Relaxed structures from a DFT study of interstitial W in GaSb (F-43m)

They can include metastable forms and reference structures, such as a clean host or a free molecule. Learned potentials proposed many of the starting structures, and made any amorphous part.

A periodic cell (Ga27Sb27W, charge +4), relaxed in r2SCAN+rVV10 with forces of up to 0.12 eV/Å left:
55
Lattice="9.157 0 -9.157 0 9.157 -9.157 9.157 9.157 0" pbc="T T T"
Sb 10.765 10.697 -16.762
Sb 13.773 13.684 -16.812
Sb 16.798 16.732 -16.802
Sb 13.792 10.621 -13.789
Sb 16.809 13.694 -13.769
Sb 13.834 16.742 -13.842
Sb 10.716 7.584 -13.732
Sb 7.688 10.697 -13.675
Sb 10.753 13.67 -13.692
Ga 6.21 6.119 -12.23
Ga 9.193 9.097 -12.238
Ga 12.236 12.004 -12.218
W 12.226 15.293 -12.225
Ga 12.226 18.287 -12.222
Sb 16.767 10.689 -10.767
Sb 10.701 4.556 -10.702
Sb 7.653 7.641 -10.664
Sb 13.738 7.579 -10.716
Sb 4.594 10.637 -10.689
Sb 10.667 10.619 -10.659
Sb 7.634 13.684 -10.679
Sb 13.704 13.661 -10.745
Sb 10.593 16.741 -10.629
Ga 9.198 6.087 -9.196
Ga 12.246 9.092 -9.191
Ga 6.137 9.172 -9.158
Ga 9.176 12.195 -9.171
Ga 6.21 3.013 -9.075
Ga 3.056 6.133 -9.082
Ga 9.043 0.193 -9.03
Sb 13.679 10.69 -7.68
Sb 7.651 4.638 -7.639
Sb 4.628 7.649 -7.638
Sb 10.673 7.635 -7.649
Sb 7.654 10.692 -7.647
Sb 10.68 13.699 -7.639
Ga 6.259 0.201 -6.247
Ga 9.1 3.025 -6.19
Ga 12.248 6.114 -6.214
Ga 3.064 3.048 -6.088
Ga 0.03 6.11 -6.101
Ga 6.088 6.085 -6.097
Ga 3.049 9.102 -6.099
Ga 9.164 9.165 -6.136
Ga 6.13 12.189 -6.125
Sb 4.587 4.555 -4.59
Sb 7.638 7.641 -4.633
Sb 10.693 10.637 -4.596
Ga 0.045 3.046 -3.064
Ga 6.082 3.041 -3.068
Ga 3.068 6.055 -3.068
Ga 9.064 6.117 -3.059
Ga 6.103 9.096 -3.051
Ga 3.062 3.045 -0.047
Ga 6.105 6.101 -0.033

A periodic cell (Ga27Sb27W, charge +4, net moment 2 μB), relaxed in r2SCAN+rVV10:
55
Lattice="9.157 0 -9.157 0 9.157 -9.157 9.157 9.157 0" pbc="T T T"
Sb 10.786 10.677 -16.79
Sb 13.767 13.709 -16.813
Sb 16.814 16.724 -16.815
Sb 13.789 10.652 -13.788
Sb 10.697 13.664 -13.771
Sb 16.818 13.708 -13.784
Sb 13.84 16.817 -13.834
Sb 10.725 7.594 -13.748
Sb 7.697 10.69 -13.687
Ga 6.199 6.118 -12.244
Ga 9.212 9.102 -12.237
Ga 12.243 12.084 -12.23
W 12.235 15.296 -12.236
Sb 16.775 10.69 -10.782
Sb 10.709 4.566 -10.713
Sb 7.659 7.644 -10.679
Sb 13.746 7.595 -10.727
Sb 4.624 10.667 -10.69
Sb 10.685 10.651 -10.685
Sb 7.655 13.71 -10.688
Sb 13.778 13.663 -10.697
Sb 10.627 16.814 -10.631
Ga 9.203 6.092 -9.207
Ga 12.239 9.103 -9.211
Ga 6.152 9.174 -9.163
Ga 9.184 12.199 -9.181
Ga 6.215 2.98 -9.078
Ga 3.058 6.144 -9.108
Ga 9.042 0.187 -9.049
Sb 7.659 4.633 -7.652
Sb 10.672 7.647 -7.664
Sb 7.656 10.707 -7.656
Sb 13.687 10.675 -7.68
Sb 10.702 13.702 -7.66
Sb 4.643 7.646 -7.648
Ga 6.275 0.184 -6.258
Ga 9.107 2.976 -6.227
Ga 12.258 6.148 -6.202
Ga 3.082 3.06 -6.101
Ga 0.053 6.102 -6.117
Ga 6.111 6.091 -6.101
Ga 3.079 9.105 -6.101
Ga 9.163 9.175 -6.149
Ga 6.13 12.204 -6.133
Sb 4.603 4.563 -4.597
Sb 7.658 7.644 -4.633
Sb 10.689 10.663 -4.621
Ga 3.077 0.05 -3.073
Ga 0.046 3.063 -3.076
Ga 6.113 3.062 -3.076
Ga 3.077 6.068 -3.077
Ga 9.118 6.122 -3.065
Ga 6.107 9.105 -3.075
Ga 3.077 3.062 -0.052
Ga 6.107 6.105 -0.042

A periodic cell (Ga27Sb27W, charge +2), relaxed in r2SCAN+rVV10:
55
Lattice="9.157 0 -9.157 0 9.157 -9.157 9.157 9.157 0" pbc="T T T"
Sb 10.663 10.699 -16.811
Sb 13.831 13.683 -16.831
Sb 16.793 16.821 -16.808
Ga 12.192 9.214 -15.279
Ga 12.265 15.237 -15.2
Sb 10.692 7.632 -13.759
W 13.714 13.655 -13.762
Sb 16.812 13.699 -13.825
Sb 13.716 16.906 -13.753
Sb 7.62 10.702 -13.739
Sb 13.73 10.804 -13.749
Sb 10.631 13.69 -13.654
Ga 9.082 9.084 -12.273
Ga 15.155 15.233 -12.3
Ga 15.262 9.207 -12.212
Ga 18.302 12.199 -12.205
Ga 12.035 12.197 -12.051
Sb 10.684 4.577 -10.707
Sb 7.573 7.525 -10.737
Sb 13.742 7.623 -10.712
Sb 4.574 10.702 -10.695
Sb 16.787 10.693 -10.685
Sb 7.633 13.701 -10.679
Sb 10.662 16.817 -10.681
Sb 10.616 10.492 -10.636
Sb 13.638 13.692 -10.65
Ga 9.149 0.018 -9.168
Ga 12.188 3.048 -9.164
Ga 9.137 6.057 -9.176
Ga 6.04 9.085 -9.231
Ga 9.154 12.173 -9.168
Ga 15.268 12.194 -9.166
Ga 12.253 9.077 -9.106
Ga 12.142 15.296 -9.148
Sb 7.69 10.487 -7.707
Sb 10.659 13.706 -7.651
Sb 7.605 4.577 -7.63
Sb 10.708 7.513 -7.613
Sb 4.553 7.63 -7.622
Sb 13.712 10.699 -7.647
Ga 6.283 12.188 -6.278
Ga 6.131 0.044 -6.157
Ga 9.163 15.296 -6.168
Ga 9.147 3.044 -6.131
Ga 3.048 3.065 -6.109
Ga 6.089 6.106 -6.112
Ga 9.215 9.072 -6.063
Sb 4.566 4.587 -4.59
Sb 7.604 7.623 -4.576
Sb 10.665 10.702 -4.604
Ga 6.088 3.067 -3.07
Ga 3.045 6.106 -3.067
Ga 2.996 0.047 -3.026
Ga 9.131 6.137 -2.999
Ga 6.159 6.138 -0.022

A periodic cell (Ga27Sb27W, charge +2, net moment 2 μB), relaxed in r2SCAN+rVV10:
55
Lattice="9.157 0 -9.157 0 9.157 -9.157 9.157 9.157 0" pbc="T T T"
Sb 10.662 10.659 -16.809
Sb 13.751 13.69 -16.782
Sb 16.782 16.795 -16.799
Sb 13.726 10.694 -13.75
W 13.715 13.725 -13.753
Sb 16.808 13.699 -13.772
Sb 10.684 7.614 -13.743
Sb 7.625 10.698 -13.734
Sb 10.687 13.698 -13.724
Sb 13.718 16.91 -13.75
Ga 9.114 9.111 -12.26
Ga 15.204 15.286 -12.269
Ga 12.133 12.137 -12.126
Sb 10.683 4.568 -10.699
Sb 7.605 7.585 -10.704
Sb 13.727 7.611 -10.702
Sb 10.619 10.589 -10.658
Sb 4.579 10.696 -10.691
Sb 16.789 10.659 -10.683
Sb 7.623 13.729 -10.691
Sb 13.694 13.692 -10.669
Sb 10.67 16.795 -10.688
Ga 9.134 6.048 -9.181
Ga 15.276 6.12 -9.156
Ga 6.053 9.114 -9.195
Ga 12.235 9.122 -9.153
Ga 9.144 12.211 -9.171
Ga 15.283 12.17 -9.164
Ga 12.172 15.282 -9.164
Ga 9.146 18.291 -9.166
Sb 10.654 7.597 -7.669
Sb 7.66 10.588 -7.695
Sb 7.615 4.568 -7.632
Sb 4.569 7.613 -7.63
Sb 13.706 10.696 -7.649
Sb 10.666 13.723 -7.649
Ga 6.135 0.047 -6.161
Ga 6.203 12.14 -6.172
Ga 9.157 3.019 -6.137
Ga 6.091 6.086 -6.11
Ga 12.222 6.187 -6.093
Ga 9.168 9.117 -6.084
Ga 3.021 9.152 -6.135
Ga 12.199 12.22 -6.115
Ga 9.154 15.284 -6.144
Sb 4.568 4.574 -4.59
Sb 7.614 7.612 -4.593
Sb 10.663 10.696 -4.609
Ga 6.092 3.063 -3.064
Ga 3.048 6.087 -3.065
Ga 2.991 0.048 -3.022
Ga 9.155 6.123 -3.038
Ga 6.118 9.152 -3.042
Ga 9.15 12.17 -3.032
Ga 3.02 3.018 -0.001

A periodic cell (Ga27Sb27W), relaxed in r2SCAN+rVV10 with forces of up to 0.14 eV/Å left:
55
Lattice="9.157 0 -9.157 0 9.157 -9.157 9.157 9.157 0" pbc="T T T"
Ga 12.208 12.2 -18.304
Sb 10.681 10.685 -16.786
Sb 13.764 13.735 -16.792
Sb 16.795 16.803 -16.79
Ga 12.194 9.162 -15.274
Ga 9.175 12.212 -15.256
Ga 12.221 15.261 -15.252
Sb 13.77 10.64 -13.752
Sb 16.78 13.74 -13.752
Sb 10.683 7.619 -13.748
Sb 7.636 10.687 -13.739
W 13.724 13.749 -13.72
Sb 10.675 13.761 -13.702
Sb 13.723 16.829 -13.741
Ga 9.153 9.142 -12.229
Ga 15.283 9.156 -12.182
Ga 12.212 12.185 -12.2
Ga 18.299 12.202 -12.21
Ga 9.156 15.282 -12.181
Ga 15.223 15.266 -12.228
Sb 10.684 4.568 -10.685
Sb 7.611 7.608 -10.709
Sb 13.748 7.617 -10.679
Sb 4.581 10.686 -10.68
Sb 10.69 10.663 -10.695
Sb 16.793 10.684 -10.674
Sb 7.63 13.735 -10.682
Sb 13.709 13.758 -10.657
Sb 10.676 16.806 -10.675
Ga 9.159 0.008 -9.152
Ga 9.152 6.096 -9.161
Ga 6.094 9.14 -9.165
Ga 12.225 9.143 -9.156
Ga 9.174 12.222 -9.175
Ga 15.259 12.205 -9.168
Ga 12.177 15.281 -9.151
Ga 6.132 15.269 -9.143
Sb 7.655 10.662 -7.659
Sb 7.629 4.569 -7.627
Sb 4.57 7.628 -7.627
Sb 10.696 7.613 -7.622
Sb 13.734 10.687 -7.635
Sb 10.679 13.734 -7.626
Ga 6.115 0.01 -6.119
Ga 3.054 3.052 -6.102
Ga 6.104 6.102 -6.105
Ga 9.16 9.143 -6.095
Ga 6.135 12.171 -6.127
Ga 9.139 15.263 -6.124
Sb 4.58 4.576 -4.578
Sb 7.628 7.627 -4.569
Sb 10.676 10.688 -4.582
Ga 6.105 3.05 -3.056
Ga 3.052 6.101 -3.051
Ga 3.033 0.015 -3.04

A periodic cell (Ga27Sb27W, net moment 2 μB), relaxed in r2SCAN+rVV10:
55
Lattice="9.157 0 -9.157 0 9.157 -9.157 9.157 9.157 0" pbc="T T T"
Ga 12.212 12.233 -18.274
Ga 15.295 15.288 -18.294
Sb 10.695 10.694 -16.774
Sb 13.839 13.694 -16.763
Sb 16.786 16.843 -16.786
Ga 9.171 12.211 -15.267
Ga 18.286 15.28 -15.292
Ga 12.23 9.186 -15.236
Ga 12.298 15.272 -15.139
Sb 10.68 7.623 -13.755
Sb 13.763 10.78 -13.752
Sb 16.762 13.689 -13.825
Sb 7.65 10.715 -13.72
W 13.737 13.636 -13.736
Sb 10.648 13.727 -13.673
Sb 13.731 16.975 -13.719
Ga 15.134 15.254 -12.294
Ga 12.205 6.11 -12.207
Ga 9.117 9.095 -12.237
Ga 15.252 9.184 -12.229
Ga 18.276 12.227 -12.209
Ga 9.156 15.297 -12.159
Ga 12.104 12.172 -12.111
Sb 10.687 4.576 -10.688
Sb 7.58 7.535 -10.744
Sb 13.756 7.628 -10.69
Sb 10.656 10.575 -10.665
Sb 4.588 10.728 -10.653
Sb 16.784 10.688 -10.687
Sb 7.643 13.741 -10.659
Sb 10.68 16.846 -10.677
Sb 13.667 13.717 -10.641
Ga 9.156 6.089 -9.161
Ga 6.073 9.085 -9.215
Ga 9.178 12.179 -9.18
Ga 15.269 12.205 -9.169
Ga 12.157 15.293 -9.151
Ga 9.161 0.035 -9.147
Ga 12.239 9.1 -9.128
Sb 7.72 10.53 -7.724
Sb 13.718 10.713 -7.651
Sb 7.627 4.578 -7.629
Sb 10.747 7.535 -7.597
Sb 4.562 7.629 -7.627
Sb 10.653 13.738 -7.641
Ga 6.254 12.078 -6.254
Ga 6.13 0.088 -6.131
Ga 3.044 3.075 -6.11
Ga 6.107 6.108 -6.108
Ga 9.222 9.084 -6.084
Sb 4.577 4.589 -4.579
Sb 7.633 7.631 -4.573
Sb 10.649 10.728 -4.592
Ga 3.01 0.108 -3.015
Ga 6.111 3.076 -3.044

A periodic cell (Ga27Sb27W, charge -2), relaxed in r2SCAN+rVV10 with forces of up to 0.11 eV/Å left:
55
Lattice="9.157 0 -9.157 0 9.157 -9.157 9.157 9.157 0" pbc="T T T"
Ga 15.197 15.154 -18.179
Sb 10.654 10.661 -16.861
Sb 13.557 13.681 -16.685
Sb 16.568 16.818 -16.619
Ga 9.452 12.398 -15.239
Ga 11.862 14.854 -14.858
Sb 13.824 16.644 -14.221
Sb 13.798 10.371 -13.956
Sb 10.662 7.574 -13.789
Sb 16.774 13.683 -13.813
Sb 7.82 10.899 -13.7
Sb 10.494 13.361 -12.944
Ga 15.212 15.302 -12.396
Ga 12.318 18.199 -12.369
Ga 12.268 11.569 -12.264
Ga 9.142 9.116 -12.242
Ga 15.246 9.1 -12.158
W 12.088 15.559 -12.241
Ga 6.3 12.394 -12.118
Ga 9.532 15.809 -12.034
Sb 13.603 13.554 -11.175
Sb 7.575 7.582 -10.766
Sb 4.667 10.7 -10.85
Sb 10.68 4.562 -10.685
Sb 16.607 10.838 -10.697
Sb 13.73 7.566 -10.598
Sb 7.82 14.028 -10.65
Sb 10.695 10.401 -10.511
Sb 10.971 17.501 -10.183
Ga 12.21 15.317 -9.477
Ga 9.209 12.233 -9.252
Ga 5.926 3.277 -9.188
Ga 9.127 6.114 -9.175
Ga 6.102 9.163 -9.233
Ga 3.095 12.111 -9.239
Ga 17.929 9.238 -9.068
Ga 12.225 8.946 -8.922
Sb 4.636 7.502 -7.772
Sb 10.74 13.823 -7.775
Sb 7.655 10.707 -7.726
Sb 7.664 4.562 -7.609
Sb 13.686 10.765 -7.638
Sb 10.65 7.433 -7.432
Ga 3.004 8.969 -6.311
Ga 6.07 12.144 -6.175
Ga 9.129 15.237 -6.198
Ga 3.029 3.157 -6.112
Ga 6.189 6.146 -6.079
Ga 9.146 9.199 -6.124
Ga 6.132 0.329 -5.948
Sb 4.643 4.61 -4.563
Sb 10.719 10.693 -4.589
Sb 7.705 7.686 -4.504
Ga 3.056 6.099 -3.055
Ga 9.144 12.205 -3.071

A periodic cell (Ga27Sb27W, charge -2, net moment 2 μB), relaxed in r2SCAN+rVV10 with forces of up to 0.15 eV/Å left:
55
Lattice="9.157 0 -9.157 0 9.157 -9.157 9.157 9.157 0" pbc="T T T"
Ga 15.148 15.166 -18.174
Sb 10.652 10.669 -16.855
Sb 13.534 13.672 -16.667
Sb 16.577 16.769 -16.617
Ga 9.357 12.349 -15.285
Ga 11.899 14.967 -14.916
Sb 13.969 16.509 -14.045
Sb 10.69 7.626 -13.766
Sb 13.752 10.548 -13.848
Sb 7.753 10.829 -13.753
Sb 16.958 13.59 -13.849
Sb 10.276 13.335 -13.03
Ga 6.38 6.041 -12.382
Ga 12.316 18.122 -12.42
W 11.89 15.527 -12.34
Ga 15.228 9.135 -12.184
Ga 9.193 9.203 -12.227
Ga 12.301 11.924 -12.181
Ga 6.248 12.309 -12.16
Sb 13.748 13.815 -11.043
Sb 4.614 10.639 -10.869
Sb 10.704 4.556 -10.682
Sb 7.676 7.634 -10.731
Sb 16.673 10.778 -10.694
Sb 13.73 7.584 -10.625
Sb 7.713 13.946 -10.64
Sb 10.741 10.558 -10.548
Sb 10.884 17.436 -10.277
Ga 12.123 15.274 -9.435
Ga 5.989 3.221 -9.209
Ga 9.165 6.112 -9.16
Ga 6.072 9.133 -9.249
Ga 3.101 12.092 -9.242
Ga 9.157 12.226 -9.217
Ga 12.223 9.018 -9
Ga 17.965 9.199 -9.008
Sb 4.581 7.523 -7.768
Sb 10.709 13.789 -7.754
Sb 7.616 10.672 -7.72
Sb 7.646 4.58 -7.625
Sb 13.711 10.755 -7.648
Sb 10.692 7.499 -7.486
Ga 3.039 9.062 -6.25
Ga 6.092 12.172 -6.156
Ga 9.194 15.263 -6.186
Ga 3.043 3.139 -6.127
Ga 6.145 6.155 -6.105
Ga 9.14 9.181 -6.129
Ga 6.077 0.21 -5.971
Sb 4.636 4.598 -4.575
Sb 10.764 10.643 -4.627
Sb 7.655 7.685 -4.527
Ga 3.061 6.095 -3.067
Ga 9.246 12.115 -3.054
Ga 9.331 6.58 -2.776

A periodic cell (Ga27Sb27W, charge -4), relaxed in r2SCAN+rVV10 with forces of up to 0.12 eV/Å left:
55
Lattice="9.157 0 -9.157 0 9.157 -9.157 9.157 9.157 0" pbc="T T T"
Ga 15.263 15.221 -18.228
Sb 10.648 10.652 -16.899
Sb 16.806 16.822 -16.784
Sb 13.677 13.685 -16.732
Ga 6.265 9.104 -15.083
Ga 12.219 14.872 -14.815
Sb 13.732 10.409 -13.965
Sb 10.702 7.593 -13.811
Sb 16.574 14.03 -13.785
Sb 7.783 10.808 -13.742
Sb 10.54 13.422 -13.193
Ga 14.802 15.932 -12.506
Ga 18.086 12.367 -12.327
Ga 9.211 9.161 -12.229
Ga 12.204 11.663 -12.235
W 12.255 15.54 -12.221
Ga 6.306 12.338 -12.133
Ga 3.086 9.049 -12.013
Ga 9.588 15.644 -11.884
Sb 13.983 13.433 -11.524
Sb 7.57 7.66 -10.82
Sb 10.61 4.576 -10.728
Sb 4.696 10.735 -10.723
Sb 16.494 10.939 -10.722
Sb 13.729 7.599 -10.623
Sb 7.847 13.913 -10.604
Sb 10.704 10.459 -10.473
Sb 1.885 8.09 -9.905
Ga 12.376 14.871 -9.675
Ga 17.992 9.319 -9.31
Ga 9.071 6.128 -9.204
Ga 14.845 12.435 -9.183
Ga 6.151 9.15 -9.144
Ga 9.216 12.188 -9.093
Ga 12.213 8.955 -8.905
Sb 4.624 7.385 -7.836
Sb 7.583 4.529 -7.684
Sb 10.862 13.715 -7.693
Sb 7.69 10.652 -7.57
Sb 13.758 10.649 -7.514
Sb 10.661 7.365 -7.45
Ga 3.048 8.938 -6.377
Ga 9.323 3.174 -6.155
Ga 9.21 15.182 -6.222
Ga 6.209 6.137 -6.072
Ga 6.124 12.186 -6.08
Ga 3.034 2.975 -5.988
Ga 9.226 9.113 -6.017
Sb 13.056 8.212 -5.296
Sb 4.652 4.574 -4.561
Sb 7.752 7.593 -4.426
Sb 10.63 10.693 -4.381
Ga 3.064 6.084 -3.056
Ga 6.095 9.123 -3.056
Ga 3.049 3.034 -0.069

A periodic cell (Ga27Sb27W, charge -4, net moment 2 μB), relaxed in r2SCAN+rVV10 with forces of up to 0.18 eV/Å left:
55
Lattice="9.157 0 -9.157 0 9.157 -9.157 9.157 9.157 0" pbc="T T T"
Ga 15.269 15.235 -18.201
Sb 10.641 10.69 -16.861
Sb 16.924 16.846 -16.88
Sb 13.643 13.762 -16.664
Ga 6.393 9.275 -15.3
Ga 15.233 12.197 -15.22
Ga 12.166 15.094 -14.827
Sb 13.754 10.327 -13.981
Sb 10.669 7.593 -13.805
Sb 16.57 14.022 -13.799
Sb 7.797 10.845 -13.712
Sb 10.597 13.384 -13.092
Ga 14.869 15.88 -12.454
Ga 18.062 12.372 -12.275
Ga 12.204 6.119 -12.194
Ga 9.191 9.152 -12.214
Ga 12.198 11.509 -12.237
W 12.285 15.424 -12.191
Ga 6.21 12.3 -12.128
Ga 9.483 15.597 -11.972
Ga 12.111 18.147 -12.015
Sb 14.066 13.306 -11.905
Sb 7.551 7.68 -10.76
Sb 10.599 4.601 -10.703
Sb 4.585 10.703 -10.706
Sb 13.743 7.604 -10.605
Sb 16.492 10.96 -10.644
Sb 7.773 13.865 -10.616
Sb 10.679 10.434 -10.431
Sb 10.941 16.769 -9.972
Ga 12.794 14.497 -9.643
Ga 18.18 9.345 -9.413
Ga 12.201 3.082 -9.174
Ga 9.066 6.143 -9.153
Ga 14.683 12.629 -9.238
Ga 6.109 9.19 -9.124
Ga 9.252 12.249 -9.076
Ga 12.235 8.961 -8.884
Sb 4.583 7.404 -7.864
Sb 7.55 4.534 -7.682
Sb 10.907 13.776 -7.68
Sb 7.666 10.723 -7.604
Sb 13.735 10.724 -7.558
Sb 10.637 7.449 -7.417
Ga 3.011 8.93 -6.387
Ga 9.202 15.157 -6.224
Ga 9.327 3.251 -6.11
Ga 6.161 6.148 -6.091
Ga 9.174 9.191 -6.026
Ga 12.147 12.142 -5.978
Sb 13.343 8.277 -5.124
Sb 4.61 4.59 -4.552
Sb 7.721 7.614 -4.464
Sb 10.595 10.703 -4.361
Ga 6.137 9.139 -3.003

A periodic cell (Ga27Sb27W, charge -3, net moment 1 μB), relaxed in r2SCAN+rVV10:
55
Lattice="9.157 0 -9.157 0 9.157 -9.157 9.157 9.157 0" pbc="T T T"
Ga 15.198 15.185 -18.212
Sb 10.679 10.76 -16.808
Sb 13.555 13.752 -16.739
Sb 16.555 16.856 -16.626
Ga 9.689 12.631 -15.135
Ga 11.612 14.479 -14.834
Sb 13.656 16.501 -14.289
Sb 13.807 10.428 -14.012
Sb 16.808 13.682 -13.878
Sb 10.67 7.606 -13.804
Sb 7.843 10.916 -13.799
Sb 10.336 13.289 -12.527
Ga 15.237 15.303 -12.483
Ga 9.126 9.166 -12.268
Ga 12.316 11.606 -12.27
W 12.051 15.437 -12.255
Ga 12.314 18.108 -12.314
Ga 15.25 9.144 -12.203
Ga 6.317 12.349 -12.159
Sb 13.727 13.54 -11.182
Sb 4.665 10.679 -10.875
Sb 7.586 7.577 -10.806
Sb 10.682 4.58 -10.688
Sb 16.604 10.872 -10.704
Sb 13.738 7.609 -10.632
Sb 7.797 14.007 -10.64
Sb 10.719 10.415 -10.52
Sb 10.855 17.496 -10.169
Ga 12.15 15.303 -9.515
Ga 6.112 9.15 -9.26
Ga 3.131 12.133 -9.258
Ga 9.22 12.229 -9.259
Ga 9.139 6.154 -9.16
Ga 5.959 3.289 -9.119
Ga 8.761 0.222 -8.961
Ga 12.224 8.961 -8.93
Sb 4.619 7.488 -7.816
Sb 10.752 13.803 -7.77
Sb 7.663 10.687 -7.737
Sb 7.728 4.565 -7.569
Sb 13.717 10.737 -7.608
Sb 10.724 7.416 -7.417
Ga 3.015 8.987 -6.345
Ga 6.072 12.184 -6.269
Ga 9.189 9.182 -6.163
Ga 9.148 15.277 -6.239
Ga 3.039 3.121 -6.099
Ga 6.19 6.144 -6.102
Ga 6.061 0.233 -5.841
Sb 4.649 4.61 -4.566
Sb 10.735 10.651 -4.566
Sb 7.711 7.701 -4.535
Ga 3.057 6.115 -3.068
Ga 9.16 12.216 -3.086
Ga 9.464 6.695 -2.789

A periodic cell (Ga27Sb27W, charge -3, net moment 3 μB), relaxed in r2SCAN+rVV10 with forces of up to 0.14 eV/Å left:
55
Lattice="9.157 0 -9.157 0 9.157 -9.157 9.157 9.157 0" pbc="T T T"
Ga 15.134 15.205 -18.182
Sb 10.657 10.735 -16.823
Sb 13.565 13.71 -16.692
Sb 16.576 16.787 -16.591
Ga 9.642 12.637 -15.253
Ga 6.013 9.272 -14.997
Ga 11.568 14.483 -14.906
Sb 13.744 16.348 -14.148
Sb 13.758 10.646 -13.904
Sb 7.785 10.851 -13.865
Sb 16.995 13.606 -13.865
Sb 10.717 7.659 -13.771
Sb 10.018 13.246 -12.641
Ga 6.377 6.128 -12.473
Ga 12.37 18.024 -12.357
Ga 9.215 9.279 -12.256
Ga 12.347 12.133 -12.273
W 11.768 15.362 -12.35
Ga 15.195 9.217 -12.207
Ga 6.275 12.268 -12.204
Sb 13.896 13.841 -11.004
Sb 4.635 10.623 -10.866
Sb 7.715 7.67 -10.778
Sb 10.716 4.58 -10.67
Sb 16.684 10.815 -10.696
Sb 13.728 7.636 -10.637
Sb 10.824 10.63 -10.601
Sb 7.672 13.93 -10.597
Sb 10.777 17.39 -10.312
Ga 12.048 15.182 -9.547
Ga 6.091 9.104 -9.251
Ga 9.183 6.176 -9.155
Ga 3.127 12.105 -9.244
Ga 9.182 12.207 -9.225
Ga 6.038 3.206 -9.123
Ga 12.174 9.033 -9.009
Ga 8.788 0.14 -8.926
Sb 4.527 7.495 -7.824
Sb 7.656 10.629 -7.729
Sb 10.73 13.755 -7.739
Sb 7.707 4.608 -7.604
Sb 13.745 10.692 -7.625
Sb 10.779 7.441 -7.434
Ga 3.058 9.09 -6.274
Ga 0.077 6.125 -6.197
Ga 9.197 9.142 -6.151
Ga 6.153 12.202 -6.234
Ga 3.072 3.082 -6.115
Ga 6.128 6.165 -6.137
Sb 4.643 4.594 -4.58
Sb 7.612 7.735 -4.554
Sb 10.805 10.577 -4.588
Ga 0.13 2.97 -3.057
Ga 3.079 6.109 -3.068
Ga 9.213 6.638 -2.728

A periodic cell (Ga27Sb27W, charge -1, net moment 1 μB), relaxed in r2SCAN+rVV10 with forces of up to 0.14 eV/Å left:
55
Lattice="9.157 0 -9.157 0 9.157 -9.157 9.157 9.157 0" pbc="T T T"
Ga 12.212 12.201 -18.293
Sb 10.687 10.679 -16.778
Sb 13.764 13.744 -16.785
Sb 16.797 16.816 -16.79
Ga 12.212 9.164 -15.256
Ga 9.186 12.215 -15.25
Ga 12.232 15.264 -15.24
Sb 10.675 7.616 -13.759
Sb 16.774 13.735 -13.755
Sb 7.636 10.689 -13.741
Sb 13.776 10.665 -13.739
W 13.726 13.735 -13.721
Sb 10.684 13.767 -13.699
Sb 13.726 16.831 -13.735
Ga 12.204 6.108 -12.206
Ga 9.152 9.14 -12.231
Ga 6.107 12.208 -12.211
Ga 12.206 12.177 -12.208
Ga 18.286 12.199 -12.215
Ga 9.165 15.279 -12.176
Ga 15.213 15.259 -12.235
Sb 10.683 4.563 -10.685
Sb 7.609 7.604 -10.713
Sb 13.757 7.617 -10.672
Sb 4.578 10.689 -10.68
Sb 10.693 10.662 -10.694
Sb 16.789 10.679 -10.677
Sb 7.635 13.739 -10.681
Sb 13.706 13.754 -10.666
Sb 10.676 16.823 -10.667
Ga 9.153 0.016 -9.153
Ga 9.155 6.099 -9.158
Ga 6.093 9.139 -9.167
Ga 12.225 9.137 -9.158
Ga 9.173 12.219 -9.177
Ga 15.253 12.202 -9.181
Ga 12.172 15.272 -9.162
Ga 6.134 15.264 -9.139
Sb 7.655 10.662 -7.657
Sb 7.63 4.564 -7.628
Sb 4.559 7.627 -7.635
Sb 10.708 7.614 -7.611
Sb 13.736 10.692 -7.636
Sb 10.681 13.736 -7.625
Ga 3.053 3.051 -6.104
Ga 6.107 6.109 -6.109
Ga 9.159 9.138 -6.096
Ga 15.264 9.164 -6.122
Ga 6.124 12.165 -6.137
Ga 9.129 15.255 -6.13
Sb 4.58 4.582 -4.577
Sb 7.639 7.626 -4.562
Sb 10.674 10.693 -4.58
Ga 3.029 0.015 -3.044
Ga 6.116 9.149 -3.039

A periodic cell (Ga27Sb27W, charge -1, net moment 3 μB), relaxed in r2SCAN+rVV10 with forces of up to 0.14 eV/Å left:
55
Lattice="9.157 0 -9.157 0 9.157 -9.157 9.157 9.157 0" pbc="T T T"
Ga 15.304 15.285 -18.281
Ga 12.253 12.273 -18.246
Sb 10.71 10.73 -16.762
Sb 16.802 16.871 -16.794
Sb 13.929 13.664 -16.713
Ga 18.275 15.28 -15.288
Ga 12.255 9.23 -15.215
Ga 9.225 12.269 -15.219
Ga 12.254 15.289 -15.23
Sb 16.703 13.639 -13.94
Sb 10.684 7.642 -13.761
W 13.706 13.837 -13.795
Sb 13.709 16.981 -13.751
Sb 7.654 10.738 -13.725
Sb 13.749 10.883 -13.735
Sb 10.765 13.647 -13.543
Ga 18.23 12.261 -12.254
Ga 15.151 15.261 -12.307
Ga 12.2 6.133 -12.192
Ga 9.08 9.075 -12.245
Ga 15.218 9.215 -12.247
Ga 6.124 12.246 -12.188
Ga 9.209 15.289 -12.172
Ga 12.056 11.936 -12.002
Sb 7.569 7.495 -10.771
Sb 10.686 4.557 -10.701
Sb 13.759 7.642 -10.668
Sb 4.596 10.736 -10.651
Sb 16.764 10.717 -10.702
Sb 13.574 13.687 -10.735
Sb 7.666 13.767 -10.663
Sb 10.677 16.872 -10.654
Sb 10.531 10.463 -10.531
Ga 6.073 9.048 -9.251
Ga 9.137 6.05 -9.176
Ga 15.224 12.256 -9.221
Ga 12.168 15.28 -9.168
Ga 9.158 0.09 -9.147
Ga 12.237 9.084 -9.072
Ga 9.171 12.201 -9.148
Sb 7.806 10.426 -7.808
Sb 7.615 4.562 -7.618
Sb 10.705 7.524 -7.606
Sb 4.554 7.641 -7.623
Sb 13.722 10.739 -7.648
Sb 10.666 13.761 -7.624
Ga 6.294 11.894 -6.333
Ga 6.131 0.092 -6.134
Ga 3.053 3.091 -6.094
Ga 6.12 6.133 -6.103
Ga 9.248 9.075 -6.065
Sb 4.587 4.617 -4.565
Sb 10.659 10.738 -4.58
Sb 7.646 7.642 -4.546
Ga 3.021 0.097 -3.009
